MnTe2 (Pnnm)

The starting structure is a calculated one from the Materials Cloud three-dimensional crystals database, as copied in the data set Massive Atomic Diversity.

Structure relaxed by PBEsol in the program VASP. Also run on that structure: v2-sregTM (VASP). Relaxed separately: the machine-learned potential PET-OMat-S.

Computing times, on virtual CPUs of a shared Intel Xeon server
Method | k-points | One run
PBEsol (VASP) | 7×6×11 | not given
r2SCAN (GPAW) | 7×6×11 | 6.4 min on 8 CPUs
v2-sregTM (VASP) | 7×6×11 | not given
HSE06 (VASP) | 4×4×6 | not given
PET-OMat-S | n/a | under 1 s on 1 CPU
PBEsol+DMFT (w2dynamics) | 10×6×6 | not given
One run is the wall time to compute the 6-atom cell from scratch, at fixed geometry with those k-points, plus any analysis of its bands, orbitals and charges, which differs between methods. DMFT's k-points and times are for primitive cells, which can have fewer atoms, and one run covers its bands and all the iterations of its loop.

The formation energy's elemental references include antiferromagnetic fcc Mn. v2-sregTM is a simplified and regularised form of Tao and Mo's meta-GGA. The density of states is a broadened average over interpolated bands, and can be 20% or more from the value at the Fermi level itself. Bulk MnTe2 was computed with one antiparallel order, which can lower its symmetry. At its relaxed geometry under PBEsol, the parallel order ends about 45 meV per magnetic atom higher, and no other order was tried. A review of the runs doubts the formation energy from r2SCAN (GPAW), as the result may owe much to the strain of another method's geometry.

Method | Formation energy (eV/atom) | Volume per atom (Å³) | Bulk modulus (GPa) | Density of states at E_F (states/eV per atom)
PBEsol | −0.215 | 21.20 | n/a | 0.36
PET-OMat-S | −0.246 | 21.62 | 139 | n/a
v2-sregTM | n/a | n/a | n/a | 0.26

It has no band gap in PBEsol, and the states at the Fermi level are mainly Mn d. Dynamical mean-field theory (PBEsol+DMFT in w2dynamics; U = 6 eV and J = 0.76 eV on Mn d; a static U of 2 eV on Te p) describes the paramagnet at 600 K. Such results depend on U and J, and some true Mott insulators stay metals. The paramagnet is a metal whose quasiparticles are damped, so its mass enhancement is rough. It has a mass enhancement of 3.2 and unscreened d moments of up to 1.3 μB.

A sample of this composition has been made, with a cell that fits Pa-3 (Tokuda et al., 2019).

At 0 K, PET-OMat-S finds no imaginary vibration in a supercell of 48 atoms.

The crystal is orthorhombic (Pnnm). Its primitive cell in extended XYZ format, in Å:
6
Lattice="5.429 0 0 0 6.3489 0 0 0 3.6911" pbc="T T T"
Mn 0 0 0
Mn 2.715 3.174 1.846
Te 1.167 2.253 0
Te 4.262 4.096 0
Te 3.881 0.922 1.846
Te 1.548 5.427 1.846